Relaxed structures: Ga2Al2B3As7

A uniaxial stress strained Ga2Al2B3As7 along [100]. Positive strain is tensile. Indices refer to the conventional cell of the ordered crystal (I-4m2). The atoms and the rest of the lattice relaxed, so that the only stress is the imposed one.

Ga2Al2B3As7 (I-4m2), -2.4% uniaxial strain along [100], relaxed in PBEsol (VASP):
{"group": "Imm2", "cell": {"a": 3.61, "b": 3.703, "c": 38.353}, "sites": [["Al", "2b", 0, 0.5, 0.2898], ["Al", "2b", 0, 0.5, 0.7097], ["As", "2a", 0, 0, 0.1098], ["As", "2a", 0, 0, 0.2503], ["As", "2a", 0, 0, 0.3905], ["As", "2a", 0, 0, 0.5298], ["As", "2a", 0, 0, 0.6693], ["As", "2a", 0, 0, 0.8311], ["As", "2a", 0, 0, 0.9705], ["B", "2b", 0, 0.5, 0.1392], ["B", "2b", 0, 0.5, 0.8607], ["B", "2b", 0, 0.5, 0.9999], ["Ga", "2b", 0, 0.5, 0.43], ["Ga", "2b", 0, 0.5, 0.5693]]}

Ga2Al2B3As7 (I-4m2), -1.2% uniaxial strain along [100], relaxed in PBEsol (VASP):
{"group": "Imm2", "cell": {"a": 3.654, "b": 3.701, "c": 38.203}, "sites": [["Al", "2b", 0, 0.5, 0.2899], ["Al", "2b", 0, 0.5, 0.7098], ["As", "2a", 0, 0, 0.1097], ["As", "2a", 0, 0, 0.2502], ["As", "2a", 0, 0, 0.3904], ["As", "2a", 0, 0, 0.5297], ["As", "2a", 0, 0, 0.6692], ["As", "2a", 0, 0, 0.831], ["As", "2a", 0, 0, 0.9704], ["B", "2b", 0, 0.5, 0.1393], ["B", "2b", 0, 0.5, 0.8607], ["B", "2b", 0, 0.5, 0], ["Ga", "2b", 0, 0.5, 0.4302], ["Ga", "2b", 0, 0.5, 0.5695]]}

Ga2Al2B3As7 (I-4m2), +1.2% uniaxial strain along [100], relaxed in PBEsol (VASP):
{"group": "Imm2", "cell": {"a": 3.697, "b": 3.743, "c": 37.893}, "sites": [["Al", "2a", 0, 0, 0.2899], ["Al", "2a", 0, 0, 0.7099], ["As", "2b", 0, 0.5, 0.1097], ["As", "2b", 0, 0.5, 0.2502], ["As", "2b", 0, 0.5, 0.3905], ["As", "2b", 0, 0.5, 0.5298], ["As", "2b", 0, 0.5, 0.6693], ["As", "2b", 0, 0.5, 0.8309], ["As", "2b", 0, 0.5, 0.9704], ["B", "2a", 0, 0, 0.1393], ["B", "2a", 0, 0, 0.8607], ["B", "2a", 0, 0, 0], ["Ga", "2a", 0, 0, 0.4302], ["Ga", "2a", 0, 0, 0.5695]]}

Ga2Al2B3As7 (I-4m2), +2.4% uniaxial strain along [100], relaxed in PBEsol (VASP):
{"group": "Imm2", "cell": {"a": 3.695, "b": 3.787, "c": 37.73}, "sites": [["Al", "2a", 0, 0, 0.2898], ["Al", "2a", 0, 0, 0.7098], ["As", "2b", 0, 0.5, 0.1097], ["As", "2b", 0, 0.5, 0.2503], ["As", "2b", 0, 0.5, 0.3905], ["As", "2b", 0, 0.5, 0.5299], ["As", "2b", 0, 0.5, 0.6694], ["As", "2b", 0, 0.5, 0.8309], ["As", "2b", 0, 0.5, 0.9704], ["B", "2a", 0, 0, 0.1393], ["B", "2a", 0, 0, 0.8606], ["B", "2a", 0, 0, 0.9999], ["Ga", "2a", 0, 0, 0.43], ["Ga", "2a", 0, 0, 0.5693]]}

Ga2Al2B3As7 (I-4m2), +2.4% uniaxial strain along [100], other dimensions held, relaxed in PBEsol (VASP):
{"group": "Imm2", "cell": {"a": 3.699, "b": 3.787, "c": 38.051}, "sites": [["Al", "2b", 0, 0.5, 0.2898], ["Al", "2b", 0, 0.5, 0.7098], ["As", "2a", 0, 0, 0.1097], ["As", "2a", 0, 0, 0.2503], ["As", "2a", 0, 0, 0.3905], ["As", "2a", 0, 0, 0.5299], ["As", "2a", 0, 0, 0.6695], ["As", "2a", 0, 0, 0.8309], ["As", "2a", 0, 0, 0.9704], ["B", "2b", 0, 0.5, 0.1393], ["B", "2b", 0, 0.5, 0.8606], ["B", "2b", 0, 0.5, 0], ["Ga", "2b", 0, 0.5, 0.43], ["Ga", "2b", 0, 0.5, 0.5694]]}
